Relaxed structures: WMn

The crystal structure of WMn was changed from Cmmm to CuPt type or CsCl type. The composition was held, and the atoms and the lattice relaxed within each structure's symmetry.

WMn (R-3m), spin-polarized, not the ground state, unstable to distortion according to a learned potential, relaxed in PBE:
{"group": "R-3m", "cell": {"a": 2.79, "c": 12.627}, "sites": [["Mn", "3a", 0, 0, 0], ["W", "3b", 0, 0, 0.5]]}

WMn (Pm-3m), relaxed in PBE (doubtful):
{"group": "Pm-3m", "cell": {"a": 2.996}, "sites": [["Mn", "1a", 0, 0, 0], ["W", "1b", 0.5, 0.5, 0.5]]}
